Computed properties of Sr2CaRuSe6 (I4/m)

Sr2CaRuSe6 was built from Sr2CaRuO6 (I4/m) by replacing O by Se.

The geometry is from r2SCAN (our DFT code, 500 eV cutoff) under symmetry constraints. Single-point runs followed with PBEsol+SOC (VASP). Values from PBEsol (our DFT code) and the machine-learned potential SevenNet-0 follow a separate relaxation.

Computing times, on virtual CPUs of a shared AMD EPYC server
Method | k-points | One run
r2SCAN (our DFT code) | 6×6×6 | 81 s on 1 CPU
PBEsol (our DFT code) | 6×6×6 | 48 s on 1 CPU
PBEsol+SOC (VASP) | 6×6×6 | not given
mBEEF (VASP) | 6×6×6 | not given
r2SCAN+D3(BJ)-ATM (our DFT code) | 6×6×6 | 85 s on 2 CPUs
HSE06 (our DFT code) | 6×6×6 | 52 s on 12 CPUs
SevenNet-0 | n/a | under 1 s on 1 CPU
One run is the wall time to compute the 10-atom cell from scratch, at fixed geometry with those k-points, plus any analysis of its bands, orbitals and charges, which differs between methods.

A machine-learned potential finds that this structure, once disturbed, distorts and gains at least 32 meV per atom. The density of states is a broadened average over interpolated bands, and can be 20% or more from the value at the Fermi level itself.

Property | r2SCAN | PBEsol | PBEsol+SOC | SevenNet-0
Formation energy (eV/atom) | −1.278 | −1.086 | n/a | −1.183
Volume per atom (Å³) | 26.01 | 25.15 | n/a | 26.43
Bulk modulus (GPa) | n/a | n/a | n/a | 50
Density of states at E_F (states/eV per atom) | 0.22 | 0.61 | 0.56 | n/a
Highest phonon at Γ (cm⁻¹) | 265 | 266 | n/a | 211

It has no band gap in r2SCAN, and the states at the Fermi level are mainly Ru d and Se p. Local-orbital PBEsol in the program SIESTA disagrees on the density of states at E_F, giving 0.81 states/eV per atom.

At 0 K, r2SCAN finds it unstable, with imaginary vibration at the zone centre (down to 84i cm⁻¹).

data_Sr2CaRuSe6
_symmetry_space_group_name_H-M 'I4/m'
_symmetry_Int_Tables_number 87
_cell_length_a 6.701
_cell_length_b 6.701
_cell_length_c 11.585
_cell_angle_alpha 90
_cell_angle_beta 90
_cell_angle_gamma 90
loop_
_atom_site_label
_atom_site_fract_x
_atom_site_fract_y
_atom_site_fract_z
Se1 0 0 0.267
Se2 0.1476 0.3892 0
Ca1 0 0 0
Sr1 0 0.5 0.25
Ru1 0 0 0.5